Computed properties of SrHfCo2Ga10 (Pmmm)

The starting structure is that of HoCoGa5 (P4/mmm), with Ho replaced by equal parts of Sr and Hf in one ordered arrangement.

Method
VASP relaxed the cell in LDA, with PBE PAW potentials (Co, Ga_d, Sr_sv, Hf_pv), a 500 eV cutoff, Gaussian smearing of 0.1 eV. A copy was also relaxed with the machine-learned potential MACE-MPA-0.

Computing times, on virtual CPUs of a shared server
Method | k-points | One run
LDA (VASP) | 8×5×4 | not given
r2SCAN (GPAW) | 8×5×4 | 6 min on 8 CPUs
MACE-MPA-0 | n/a | under 1 s on 1 CPU
One run is the wall time to compute the 14-atom cell from scratch, at fixed geometry with those k-points, plus any analysis of its bands, orbitals and charges, which differs between methods.

The density of states is a broadened average over interpolated bands, and can be 20% or more from the value at the Fermi level itself. The properties listed below are for a state with no moment on Co.

Structure
The crystal is orthorhombic, Pmmm (No. 47), with a = 4.097 Å, b = 6.666 Å, c = 8.221 Å. Its sites are Co 1e (0, 1/2, 0), 1g (0, 1/2, 1/2); Ga 2s (1/2, 0, 0.262), 2o (1/2, 0.314, 0), 4u (0, 0.310, 0.254), 2p (1/2, 0.306, 1/2); Sr 1a (0, 0, 0); Hf 1c (0, 0, 1/2).

Stability
At 0 K, MACE-MPA-0 finds a vibration that is very soft or unstable.

Properties
Property | Method and value
Formation energy (eV/atom) | LDA gives −0.382, MACE-MPA-0 gives −0.327
Volume per atom (Å³) | LDA gives 16.04, MACE-MPA-0 gives 17.30
Bulk modulus (GPa) | MACE-MPA-0 gives 81
Density of states within 0.4 eV of E_F (states/eV per atom) | LDA gives 0.32

It has no band gap in LDA, and the states at the Fermi level are mainly Co d and Ga p.